Relaxed structures: Pt3Pd4Au

One point defect at a time was put into Pt3Pd4Au: Pt vacancy (next to 8 Pd and 4 Pt); Au-on-Pt antisite (next to 8 Pd and 4 Pt); Pd-on-Au antisite. The perfect cell has 32 atoms. Its lattice was held, and the atoms relaxed.

Pt3Pd4Au (C2/m), relaxed in r2SCAN:
{"group": "C2/m", "cell": {"a": 8.829, "b": 3.932, "c": 7.905, "beta": 116.63}, "sites": [["Au", "2c", 0, 0, 0.5], ["Pd", "4i", 0.2475, 0, 0.8755], ["Pd", "4i", 0.2496, 0.5, 0.6263], ["Pt", "2a", 0, 0, 0], ["Pt", "4i", 0.0021, 0.5, 0.2431]]}

Pt3Pd4Au (C2/m), relaxed in PBEsol:
{"group": "C2/m", "cell": {"a": 8.755, "b": 3.908, "c": 7.84, "beta": 116.63}, "sites": [["Au", "2c", 0, 0, 0.5], ["Pd", "4i", 0.2486, 0, 0.8758], ["Pd", "4i", 0.2499, 0.5, 0.6264], ["Pt", "2a", 0, 0, 0], ["Pt", "4i", 0.0015, 0.5, 0.2445]]}

A neutral Pt vacancy (next to 8 Pd and 4 Pt) in Pt3Pd4Au (C2/m), 32-atom cell, relaxed in r2SCAN:
{"group": "C2/m", "cell": {"a": 15.809, "b": 7.865, "c": 8.829, "beta": 116.63}, "sites": [["Au", "4f", 0.25, 0.25, 0.5], ["Au", "4i", 0.2491, 0, 0.0004], ["Pd", "4i", 0.0616, 0.5, 0.753], ["Pd", "4i", 0.0619, 0, 0.7609], ["Pd", "4i", 0.1827, 0, 0.2437], ["Pd", "4i", 0.1857, 0.5, 0.2502], ["Pd", "8j", 0.0606, 0.2467, 0.2459], ["Pd", "8j", 0.1871, 0.2492, 0.7516], ["Pt", "2b", 0, 0.5, 0], ["Pt", "4h", 0, 0.2465, 0.5], ["Pt", "4i", 0.1208, 0, 0.4988], ["Pt", "4i", 0.1211, 0.5, 0.5036], ["Pt", "8j", 0.1203, 0.2483, 0.0023]]}

A neutral Pt vacancy (next to 8 Pd and 4 Pt) in Pt3Pd4Au (C2/m), 32-atom cell, relaxed in PBEsol:
{"group": "C2/m", "cell": {"a": 15.679, "b": 7.816, "c": 8.755, "beta": 116.63}, "sites": [["Au", "4f", 0.25, 0.25, 0.5], ["Au", "4i", 0.2492, 0, 0.0003], ["Pd", "4i", 0.0614, 0.5, 0.7519], ["Pd", "4i", 0.0615, 0, 0.7587], ["Pd", "4i", 0.1829, 0, 0.244], ["Pd", "4i", 0.1858, 0.5, 0.2497], ["Pd", "8j", 0.0607, 0.2467, 0.246], ["Pd", "8j", 0.187, 0.2494, 0.7515], ["Pt", "2b", 0, 0.5, 0], ["Pt", "4h", 0, 0.2469, 0.5], ["Pt", "4i", 0.1218, 0, 0.499], ["Pt", "4i", 0.122, 0.5, 0.5031], ["Pt", "8j", 0.1206, 0.2479, 0.0017]]}

A neutral Au-on-Pt antisite (next to 8 Pd and 4 Pt) in Pt3Pd4Au (C2/m), 32-atom cell, relaxed in r2SCAN:
{"group": "C2/m", "cell": {"a": 15.809, "b": 7.865, "c": 8.829, "beta": 116.63}, "sites": [["Au", "2a", 0, 0, 0], ["Au", "4f", 0.25, 0.25, 0.5], ["Au", "4i", 0.2481, 0, 0.9999], ["Pd", "4i", 0.0625, 0, 0.7513], ["Pd", "4i", 0.0626, 0.5, 0.7518], ["Pd", "4i", 0.1875, 0, 0.2511], ["Pd", "4i", 0.1877, 0.5, 0.2516], ["Pd", "8j", 0.062, 0.252, 0.2515], ["Pd", "8j", 0.1865, 0.2498, 0.7494], ["Pt", "2b", 0, 0.5, 0], ["Pt", "4h", 0, 0.2496, 0.5], ["Pt", "4i", 0.1213, 0, 0.4991], ["Pt", "4i", 0.1214, 0.5, 0.5021], ["Pt", "8j", 0.1236, 0.2543, 0.002]]}

A neutral Au-on-Pt antisite (next to 8 Pd and 4 Pt) in Pt3Pd4Au (C2/m), 32-atom cell, relaxed in PBEsol:
{"group": "C2/m", "cell": {"a": 15.679, "b": 7.816, "c": 8.755, "beta": 116.63}, "sites": [["Au", "2a", 0, 0, 0], ["Au", "4f", 0.25, 0.25, 0.5], ["Au", "4i", 0.2484, 0, 0.9999], ["Pd", "4i", 0.0623, 0, 0.7503], ["Pd", "4i", 0.0623, 0.5, 0.7509], ["Pd", "4i", 0.1874, 0.5, 0.2511], ["Pd", "4i", 0.1875, 0, 0.2509], ["Pd", "8j", 0.062, 0.2518, 0.2512], ["Pd", "8j", 0.1865, 0.2498, 0.7493], ["Pt", "2b", 0, 0.5, 0], ["Pt", "4h", 0, 0.2495, 0.5], ["Pt", "4i", 0.1221, 0.5, 0.5018], ["Pt", "4i", 0.1222, 0, 0.4992], ["Pt", "8j", 0.1238, 0.2536, 0.0014]]}

A neutral Pd-on-Au antisite in Pt3Pd4Au (C2/m), 32-atom cell, relaxed in r2SCAN:
{"group": "C2/m", "cell": {"a": 15.809, "b": 7.865, "c": 8.829, "beta": 116.63}, "sites": [["Au", "2b", 0, 0.5, 0], ["Au", "4h", 0, 0.2502, 0.5], ["Pd", "2a", 0, 0, 0], ["Pd", "4i", 0.0628, 0, 0.7505], ["Pd", "4i", 0.0631, 0.5, 0.7499], ["Pd", "4i", 0.187, 0, 0.2465], ["Pd", "4i", 0.1876, 0.5, 0.2468], ["Pd", "8j", 0.0628, 0.2482, 0.2481], ["Pd", "8j", 0.1879, 0.2502, 0.7484], ["Pt", "4f", 0.25, 0.25, 0.5], ["Pt", "4i", 0.1285, 0, 0.4982], ["Pt", "4i", 0.1287, 0.5, 0.4972], ["Pt", "4i", 0.2495, 0.5, 0.9999], ["Pt", "8j", 0.1272, 0.2478, 0.998]]}

A neutral Pd-on-Au antisite in Pt3Pd4Au (C2/m), 32-atom cell, relaxed in PBEsol:
{"group": "C2/m", "cell": {"a": 15.679, "b": 7.816, "c": 8.755, "beta": 116.63}, "sites": [["Au", "2b", 0, 0.5, 0], ["Au", "4h", 0, 0.2501, 0.5], ["Pd", "2a", 0, 0, 0], ["Pd", "4i", 0.0629, 0, 0.751], ["Pd", "4i", 0.0632, 0.5, 0.7503], ["Pd", "4i", 0.1871, 0, 0.2476], ["Pd", "4i", 0.1877, 0.5, 0.2479], ["Pd", "8j", 0.0628, 0.2483, 0.2485], ["Pd", "8j", 0.1881, 0.2502, 0.7493], ["Pt", "4f", 0.25, 0.25, 0.5], ["Pt", "4i", 0.1278, 0, 0.4989], ["Pt", "4i", 0.128, 0.5, 0.4979], ["Pt", "4i", 0.2495, 0.5, 0.9999], ["Pt", "8j", 0.1266, 0.2479, 0.9985]]}
